Relaxed structures: Fe3Al

Biaxial strain was applied to Fe3Al in the (001) plane. Positive strain is tensile. The atoms and the rest of the lattice relaxed, so that the only stress is the imposed one.

Fe3Al (Fm-3m), spin-polarized, relaxed in SCAN (VASP):
{"group": "Fm-3m", "cell": {"a": 5.755}, "sites": [["Al", "4b", 0, 0, 0.5], ["Fe", "4a", 0, 0, 0], ["Fe", "8c", 0.25, 0.25, 0.25]]}

Fe3Al (Fm-3m), -1% biaxial strain in the (001) plane, spin-polarized, relaxed in r2SCAN (our DFT code):
{"group": "I4/mmm", "cell": {"a": 4.052, "c": 5.98}, "sites": [["Al", "2b", 0, 0, 0.5], ["Fe", "2a", 0, 0, 0], ["Fe", "4d", 0, 0.5, 0.25]]}

Fe3Al (Fm-3m), -1% biaxial strain in the (001) plane, spin-polarized, relaxed in PBEsol (our DFT code):
{"group": "I4/mmm", "cell": {"a": 3.963, "c": 5.748}, "sites": [["Al", "2b", 0, 0, 0.5], ["Fe", "2a", 0, 0, 0], ["Fe", "4d", 0, 0.5, 0.25]]}

Fe3Al (Fm-3m), -1% biaxial strain in the (001) plane, spin-polarized, relaxed in SCAN (VASP):
{"group": "I4/mmm", "cell": {"a": 4.029, "c": 5.943}, "sites": [["Al", "2b", 0, 0, 0.5], ["Fe", "2a", 0, 0, 0], ["Fe", "4d", 0, 0.5, 0.25]]}

Fe3Al (Fm-3m), -1% biaxial strain in the (001) plane, spin-polarized, relaxed in HSE06 (our DFT code):
{"group": "I4/mmm", "cell": {"a": 4.118, "c": 6.077}, "sites": [["Al", "2b", 0, 0, 0.5], ["Fe", "2a", 0, 0, 0], ["Fe", "4d", 0, 0.5, 0.25]]}

Fe3Al (Fm-3m), -1% biaxial strain in the (001) plane, spin-polarized, relaxed in HSE12s (our DFT code) (doubtful: the cells may be in different spin or electronic states, so their differences needn't come from the stated change):
{"group": "I4/mmm", "cell": {"a": 4.166, "c": 6.046}, "sites": [["Al", "2b", 0, 0, 0.5], ["Fe", "2a", 0, 0, 0], ["Fe", "4d", 0, 0.5, 0.25]]}

Fe3Al (Fm-3m), +1% biaxial strain in the (001) plane, spin-polarized, relaxed in r2SCAN (our DFT code):
{"group": "I4/mmm", "cell": {"a": 4.134, "c": 5.58}, "sites": [["Al", "2b", 0, 0, 0.5], ["Fe", "2a", 0, 0, 0], ["Fe", "4d", 0, 0.5, 0.25]]}

Fe3Al (Fm-3m), +1% biaxial strain in the (001) plane, spin-polarized, relaxed in PBEsol (our DFT code):
{"group": "I4/mmm", "cell": {"a": 4.043, "c": 5.583}, "sites": [["Al", "2b", 0, 0, 0.5], ["Fe", "2a", 0, 0, 0], ["Fe", "4d", 0, 0.5, 0.25]]}

Fe3Al (Fm-3m), +1% biaxial strain in the (001) plane, spin-polarized, relaxed in SCAN (VASP):
{"group": "I4/mmm", "cell": {"a": 4.11, "c": 5.536}, "sites": [["Al", "2b", 0, 0, 0.5], ["Fe", "2a", 0, 0, 0], ["Fe", "4d", 0, 0.5, 0.25]]}

Fe3Al (Fm-3m), +1% biaxial strain in the (001) plane, spin-polarized, relaxed in HSE06 (our DFT code):
{"group": "I4/mmm", "cell": {"a": 4.201, "c": 5.674}, "sites": [["Al", "2b", 0, 0, 0.5], ["Fe", "2a", 0, 0, 0], ["Fe", "4d", 0, 0.5, 0.25]]}

Fe3Al (Fm-3m), +1% biaxial strain in the (001) plane, spin-polarized, relaxed in HSE12s (our DFT code) (doubtful: the cells may be in different spin or electronic states, so their differences needn't come from the stated change):
{"group": "I4/mmm", "cell": {"a": 4.251, "c": 5.718}, "sites": [["Al", "2b", 0, 0, 0.5], ["Fe", "2a", 0, 0, 0], ["Fe", "4d", 0, 0.5, 0.25]]}

Fe3Al (Fm-3m), +2% biaxial strain in the (001) plane, spin-polarized, relaxed in r2SCAN (our DFT code):
{"group": "I4/mmm", "cell": {"a": 4.175, "c": 5.506}, "sites": [["Al", "2b", 0, 0, 0.5], ["Fe", "2a", 0, 0, 0], ["Fe", "4d", 0, 0.5, 0.25]]}

Fe3Al (Fm-3m), +2% biaxial strain in the (001) plane, spin-polarized, relaxed in PBEsol (our DFT code):
{"group": "I4/mmm", "cell": {"a": 4.083, "c": 5.511}, "sites": [["Al", "2b", 0, 0, 0.5], ["Fe", "2a", 0, 0, 0], ["Fe", "4d", 0, 0.5, 0.25]]}

Fe3Al (Fm-3m), +2% biaxial strain in the (001) plane, spin-polarized, relaxed in LDA (VASP) (doubtful):
{"group": "I4/mmm", "cell": {"a": 3.996, "c": 5.4}, "sites": [["Al", "2b", 0, 0, 0.5], ["Fe", "2a", 0, 0, 0], ["Fe", "4d", 0, 0.5, 0.25]]}

Fe3Al (Fm-3m), +2% biaxial strain in the (001) plane, spin-polarized, relaxed in SCAN (VASP):
{"group": "I4/mmm", "cell": {"a": 4.151, "c": 5.458}, "sites": [["Al", "2b", 0, 0, 0.5], ["Fe", "2a", 0, 0, 0], ["Fe", "4d", 0, 0.5, 0.25]]}

Fe3Al (Fm-3m), +2% biaxial strain in the (001) plane, spin-polarized, relaxed in HSE06 (our DFT code):
{"group": "I4/mmm", "cell": {"a": 4.243, "c": 5.585}, "sites": [["Al", "2b", 0, 0, 0.5], ["Fe", "2a", 0, 0, 0], ["Fe", "4d", 0, 0.5, 0.25]]}

Fe3Al (Fm-3m), +2% biaxial strain in the (001) plane, spin-polarized, relaxed in HSE12s (our DFT code) (doubtful: the cells may be in different spin or electronic states, so their differences needn't come from the stated change):
{"group": "I4/mmm", "cell": {"a": 4.293, "c": 5.681}, "sites": [["Al", "2b", 0, 0, 0.5], ["Fe", "2a", 0, 0, 0], ["Fe", "4d", 0, 0.5, 0.25]]}

Fe3Al (Fm-3m), +2% biaxial strain in the (001) plane, other dimensions held, spin-polarized, relaxed in r2SCAN (our DFT code):
{"group": "I4/mmm", "cell": {"a": 4.175, "c": 5.788}, "sites": [["Al", "2b", 0, 0, 0.5], ["Fe", "2a", 0, 0, 0], ["Fe", "4d", 0, 0.5, 0.25]]}

Fe3Al (Fm-3m), +2% biaxial strain in the (001) plane, other dimensions held, spin-polarized, relaxed in PBEsol (our DFT code):
{"group": "I4/mmm", "cell": {"a": 4.083, "c": 5.661}, "sites": [["Al", "2b", 0, 0, 0.5], ["Fe", "2a", 0, 0, 0], ["Fe", "4d", 0, 0.5, 0.25]]}

Fe3Al (Fm-3m), +2% biaxial strain in the (001) plane, other dimensions held, spin-polarized, relaxed in SCAN (VASP):
{"group": "I4/mmm", "cell": {"a": 4.151, "c": 5.755}, "sites": [["Al", "2b", 0, 0, 0.5], ["Fe", "2a", 0, 0, 0], ["Fe", "4d", 0, 0.5, 0.25]]}

Fe3Al (Fm-3m), +2% biaxial strain in the (001) plane, other dimensions held, spin-polarized, relaxed in HSE06 (our DFT code):
{"group": "I4/mmm", "cell": {"a": 4.243, "c": 5.883}, "sites": [["Al", "2b", 0, 0, 0.5], ["Fe", "2a", 0, 0, 0], ["Fe", "4d", 0, 0.5, 0.25]]}

Fe3Al (Fm-3m), +2% biaxial strain in the (001) plane, other dimensions held, spin-polarized, relaxed in HSE12s (our DFT code) (doubtful: the cells may be in different spin or electronic states, so their differences needn't come from the stated change):
{"group": "I4/mmm", "cell": {"a": 4.293, "c": 5.952}, "sites": [["Al", "2b", 0, 0, 0.5], ["Fe", "2a", 0, 0, 0], ["Fe", "4d", 0, 0.5, 0.25]]}
